Relaxed structures: V3Ni5

In V3Ni5, one V atom in 12 (next to 8 Ni and 4 V) was replaced by Fe, Zr or Nb. All runs used one cell of 32 atoms, in which the atoms and the lattice relaxed.

V3Ni5 (Pbam), relaxed in r2SCAN:
{"group": "Pbam", "cell": {"a": 5.111, "b": 10.212, "c": 3.453}, "sites": [["Ni", "2c", 0, 0.5, 0], ["Ni", "4g", 0.0091, 0.2511, 0], ["Ni", "4h", 0.2435, 0.6266, 0.5], ["V", "2a", 0, 0, 0], ["V", "4h", 0.2479, 0.3731, 0.5]]}

V3Ni5 (Pbam), relaxed in PBEsol:
{"group": "Pbam", "cell": {"a": 5.082, "b": 10.161, "c": 3.451}, "sites": [["Ni", "2c", 0, 0.5, 0], ["Ni", "4g", 0.0088, 0.2512, 0], ["Ni", "4h", 0.2438, 0.6265, 0.5], ["V", "2a", 0, 0, 0], ["V", "4h", 0.2493, 0.3737, 0.5]]}

V3Ni5 (Pbam), relaxed in r2SCAN+rVV10:
{"group": "Pbam", "cell": {"a": 5.097, "b": 10.185, "c": 3.441}, "sites": [["Ni", "2c", 0, 0.5, 0], ["Ni", "4g", 0.009, 0.2511, 0], ["Ni", "4h", 0.2433, 0.6266, 0.5], ["V", "2a", 0, 0, 0], ["V", "4h", 0.2479, 0.373, 0.5]]}

V3Ni5 (Pbam), relaxed in HSE06:
{"group": "Pbam", "cell": {"a": 5.139, "b": 10.248, "c": 3.394}, "sites": [["Ni", "2c", 0, 0.5, 0], ["Ni", "4g", 0.0096, 0.2497, 0], ["Ni", "4h", 0.2435, 0.6268, 0.5], ["V", "2a", 0, 0, 0], ["V", "4h", 0.2437, 0.3717, 0.5]]}

Fe substituting for V (next to 8 Ni and 4 V) in V3Ni5 (Pbam), 1 in 12, relaxed in r2SCAN:
{"group": "C2/m", "cell": {"a": 10.141, "b": 6.944, "c": 10.135, "beta": 90.42}, "sites": [["Fe", "2a", 0, 0, 0], ["Ni", "2c", 0, 0, 0.5], ["Ni", "2d", 0, 0.5, 0.5], ["Ni", "4i", 0.0056, 0.5, 0.75], ["Ni", "4i", 0.008, 0, 0.7513], ["Ni", "4i", 0.2421, 0.5, 0.2466], ["Ni", "4i", 0.2457, 0, 0.2469], ["Ni", "4i", 0.2494, 0, 0.9977], ["Ni", "8j", 0.1213, 0.2489, 0.3719], ["Ni", "8j", 0.1288, 0.2461, 0.875], ["V", "2b", 0, 0.5, 0], ["V", "4i", 0.2496, 0.5, 0.4994], ["V", "8j", 0.1206, 0.2436, 0.1226], ["V", "8j", 0.1253, 0.2503, 0.6269]]}

Fe substituting for V (next to 8 Ni and 4 V) in V3Ni5 (Pbam), 1 in 12, relaxed in PBEsol:
{"group": "C2/m", "cell": {"a": 10.093, "b": 6.935, "c": 10.09, "beta": 90.4}, "sites": [["Fe", "2a", 0, 0, 0], ["Ni", "2c", 0, 0, 0.5], ["Ni", "2d", 0, 0.5, 0.5], ["Ni", "4i", 0.0055, 0.5, 0.7499], ["Ni", "4i", 0.0076, 0, 0.7511], ["Ni", "4i", 0.2423, 0.5, 0.2467], ["Ni", "4i", 0.2459, 0, 0.247], ["Ni", "4i", 0.2495, 0, 0.998], ["Ni", "8j", 0.1214, 0.249, 0.3721], ["Ni", "8j", 0.1287, 0.2462, 0.875], ["V", "2b", 0, 0.5, 0], ["V", "4i", 0.2496, 0.5, 0.4994], ["V", "8j", 0.1202, 0.2439, 0.1223], ["V", "8j", 0.1259, 0.2503, 0.6262]]}

Fe substituting for V (next to 8 Ni and 4 V) in V3Ni5 (Pbam), 1 in 12, relaxed in r2SCAN+rVV10:
{"group": "C2/m", "cell": {"a": 10.108, "b": 6.925, "c": 10.103, "beta": 90.38}, "sites": [["Fe", "2a", 0, 0, 0], ["Ni", "2c", 0, 0, 0.5], ["Ni", "2d", 0, 0.5, 0.5], ["Ni", "4i", 0.0055, 0.5, 0.7501], ["Ni", "4i", 0.008, 0, 0.7514], ["Ni", "4i", 0.2421, 0.5, 0.2465], ["Ni", "4i", 0.2456, 0, 0.2469], ["Ni", "4i", 0.2495, 0, 0.9977], ["Ni", "8j", 0.1212, 0.2489, 0.3719], ["Ni", "8j", 0.1288, 0.2461, 0.8751], ["V", "2b", 0, 0.5, 0], ["V", "4i", 0.2496, 0.5, 0.4994], ["V", "8j", 0.1207, 0.2435, 0.1227], ["V", "8j", 0.1253, 0.2503, 0.6269]]}

Fe substituting for V (next to 8 Ni and 4 V) in V3Ni5 (Pbam), 1 in 12, relaxed in HSE06:
{"group": "C2/m", "cell": {"a": 10.164, "b": 6.858, "c": 10.151, "beta": 90.37}, "sites": [["Fe", "2a", 0, 0, 0], ["Ni", "2c", 0, 0, 0.5], ["Ni", "2d", 0, 0.5, 0.5], ["Ni", "4i", 0.0052, 0.5, 0.7513], ["Ni", "4i", 0.0083, 0, 0.7523], ["Ni", "4i", 0.2429, 0.5, 0.2473], ["Ni", "4i", 0.2449, 0, 0.2474], ["Ni", "4i", 0.2497, 0, 0.9966], ["Ni", "8j", 0.1216, 0.2487, 0.3718], ["Ni", "8j", 0.1282, 0.2468, 0.8756], ["V", "2b", 0, 0.5, 0], ["V", "4i", 0.2499, 0, 0.5008], ["V", "8j", 0.1217, 0.2431, 0.1228], ["V", "8j", 0.1234, 0.2505, 0.6282]]}

Zr substituting for V (next to 8 Ni and 4 V) in V3Ni5 (Pbam), 1 in 12, relaxed in r2SCAN:
{"group": "C2/m", "cell": {"a": 10.31, "b": 6.965, "c": 10.293, "beta": 90.46}, "sites": [["Ni", "2c", 0, 0, 0.5], ["Ni", "2d", 0, 0.5, 0.5], ["Ni", "4i", 0.0026, 0, 0.2578], ["Ni", "4i", 0.0038, 0.5, 0.2541], ["Ni", "4i", 0.2405, 0, 0.7493], ["Ni", "4i", 0.2475, 0.5, 0.0026], ["Ni", "4i", 0.2492, 0, 0.2526], ["Ni", "8j", 0.1225, 0.2522, 0.6244], ["Ni", "8j", 0.1296, 0.2595, 0.1315], ["V", "2b", 0, 0.5, 0], ["V", "4i", 0.2484, 0, 0.5004], ["V", "8j", 0.123, 0.2514, 0.3745], ["V", "8j", 0.133, 0.2658, 0.8655], ["Zr", "2a", 0, 0, 0]]}

Zr substituting for V (next to 8 Ni and 4 V) in V3Ni5 (Pbam), 1 in 12, relaxed in PBEsol:
{"group": "C2/m", "cell": {"a": 10.25, "b": 6.954, "c": 10.243, "beta": 90.42}, "sites": [["Ni", "2c", 0, 0, 0.5], ["Ni", "2d", 0, 0.5, 0.5], ["Ni", "4i", 0.0028, 0, 0.2577], ["Ni", "4i", 0.0037, 0.5, 0.254], ["Ni", "4i", 0.2408, 0, 0.7495], ["Ni", "4i", 0.2473, 0.5, 0.002], ["Ni", "4i", 0.2493, 0, 0.2523], ["Ni", "8j", 0.1226, 0.2521, 0.6245], ["Ni", "8j", 0.1298, 0.2591, 0.1314], ["V", "2b", 0, 0.5, 0], ["V", "4i", 0.2485, 0, 0.5005], ["V", "8j", 0.1238, 0.2513, 0.3752], ["V", "8j", 0.1319, 0.2651, 0.8664], ["Zr", "2a", 0, 0, 0]]}

Zr substituting for V (next to 8 Ni and 4 V) in V3Ni5 (Pbam), 1 in 12, relaxed in r2SCAN+rVV10:
{"group": "C2/m", "cell": {"a": 10.282, "b": 6.938, "c": 10.265, "beta": 90.43}, "sites": [["Ni", "2c", 0, 0, 0.5], ["Ni", "2d", 0, 0.5, 0.5], ["Ni", "4i", 0.0027, 0, 0.2577], ["Ni", "4i", 0.0037, 0.5, 0.254], ["Ni", "4i", 0.2405, 0, 0.7492], ["Ni", "4i", 0.2474, 0.5, 0.0025], ["Ni", "4i", 0.2495, 0, 0.2526], ["Ni", "8j", 0.1223, 0.2522, 0.6244], ["Ni", "8j", 0.1297, 0.2594, 0.1315], ["V", "2b", 0, 0.5, 0], ["V", "4i", 0.2485, 0, 0.5003], ["V", "8j", 0.123, 0.2514, 0.3744], ["V", "8j", 0.1328, 0.2652, 0.8656], ["Zr", "2a", 0, 0, 0]]}

Zr substituting for V (next to 8 Ni and 4 V) in V3Ni5 (Pbam), 1 in 12, relaxed in HSE06:
{"group": "C2/m", "cell": {"a": 10.363, "b": 6.862, "c": 10.323, "beta": 90.26}, "sites": [["Ni", "2c", 0, 0, 0.5], ["Ni", "2d", 0, 0.5, 0.5], ["Ni", "4i", 0.0036, 0, 0.2565], ["Ni", "4i", 0.0058, 0.5, 0.2525], ["Ni", "4i", 0.2395, 0, 0.7478], ["Ni", "4i", 0.2482, 0.5, 0.0037], ["Ni", "4i", 0.2492, 0.5, 0.744], ["Ni", "8j", 0.1218, 0.2528, 0.6243], ["Ni", "8j", 0.1303, 0.2578, 0.1319], ["V", "2b", 0, 0.5, 0], ["V", "4i", 0.2482, 0, 0.5008], ["V", "8j", 0.1215, 0.2511, 0.3733], ["V", "8j", 0.1352, 0.2681, 0.8634], ["Zr", "2a", 0, 0, 0]]}

Nb substituting for V (next to 8 Ni and 4 V) in V3Ni5 (Pbam), 1 in 12, relaxed in r2SCAN:
{"group": "C2/m", "cell": {"a": 10.292, "b": 6.922, "c": 10.272, "beta": 90.17}, "sites": [["Nb", "2a", 0, 0, 0], ["Ni", "2c", 0, 0, 0.5], ["Ni", "2d", 0, 0.5, 0.5], ["Ni", "4i", 0.0038, 0.5, 0.2525], ["Ni", "4i", 0.0038, 0, 0.2551], ["Ni", "4i", 0.2432, 0, 0.7496], ["Ni", "4i", 0.2481, 0.5, 0.0004], ["Ni", "4i", 0.2484, 0.5, 0.7486], ["Ni", "8j", 0.1222, 0.2512, 0.6253], ["Ni", "8j", 0.1296, 0.2553, 0.1299], ["V", "2b", 0, 0.5, 0], ["V", "4i", 0.2492, 0, 0.5002], ["V", "8j", 0.1231, 0.2509, 0.3739], ["V", "8j", 0.13, 0.2578, 0.8688]]}

Nb substituting for V (next to 8 Ni and 4 V) in V3Ni5 (Pbam), 1 in 12, relaxed in PBEsol:
{"group": "C2/m", "cell": {"a": 10.232, "b": 6.918, "c": 10.22, "beta": 90.17}, "sites": [["Nb", "2a", 0, 0, 0], ["Ni", "2c", 0, 0, 0.5], ["Ni", "2d", 0, 0.5, 0.5], ["Ni", "4i", 0.0037, 0.5, 0.2526], ["Ni", "4i", 0.0038, 0, 0.2551], ["Ni", "4i", 0.2435, 0, 0.7498], ["Ni", "4i", 0.2481, 0.5, 0.0004], ["Ni", "4i", 0.2485, 0.5, 0.7487], ["Ni", "8j", 0.1223, 0.2511, 0.6254], ["Ni", "8j", 0.1295, 0.2551, 0.1297], ["V", "2b", 0, 0.5, 0], ["V", "4i", 0.2492, 0, 0.5002], ["V", "8j", 0.1239, 0.2509, 0.3746], ["V", "8j", 0.1292, 0.2578, 0.8695]]}

Nb substituting for V (next to 8 Ni and 4 V) in V3Ni5 (Pbam), 1 in 12, relaxed in r2SCAN+rVV10:
{"group": "C2/m", "cell": {"a": 10.266, "b": 6.896, "c": 10.244, "beta": 90.16}, "sites": [["Nb", "2a", 0, 0, 0], ["Ni", "2c", 0, 0, 0.5], ["Ni", "2d", 0, 0.5, 0.5], ["Ni", "4i", 0.0037, 0.5, 0.2525], ["Ni", "4i", 0.0037, 0, 0.255], ["Ni", "4i", 0.2432, 0, 0.7495], ["Ni", "4i", 0.2481, 0.5, 0.0004], ["Ni", "4i", 0.2484, 0.5, 0.7486], ["Ni", "8j", 0.1221, 0.2512, 0.6254], ["Ni", "8j", 0.1297, 0.2553, 0.13], ["V", "2b", 0, 0.5, 0], ["V", "4i", 0.2492, 0, 0.5002], ["V", "8j", 0.1231, 0.2509, 0.3738], ["V", "8j", 0.13, 0.2577, 0.8688]]}

Nb substituting for V (next to 8 Ni and 4 V) in V3Ni5 (Pbam), 1 in 12, relaxed in HSE06:
{"group": "C2/m", "cell": {"a": 10.352, "b": 6.809, "c": 10.302, "beta": 90.06}, "sites": [["Nb", "2a", 0, 0, 0], ["Ni", "2c", 0, 0, 0.5], ["Ni", "2d", 0, 0.5, 0.5], ["Ni", "4i", 0.0045, 0.5, 0.2508], ["Ni", "4i", 0.0046, 0, 0.2536], ["Ni", "4i", 0.2427, 0, 0.7478], ["Ni", "4i", 0.2473, 0.5, 0.7464], ["Ni", "4i", 0.2482, 0.5, 0.0007], ["Ni", "8j", 0.1218, 0.2514, 0.6256], ["Ni", "8j", 0.13, 0.2544, 0.1305], ["V", "2b", 0, 0.5, 0], ["V", "4i", 0.2492, 0, 0.5003], ["V", "8j", 0.1211, 0.2507, 0.3724], ["V", "8j", 0.1324, 0.2581, 0.8671]]}
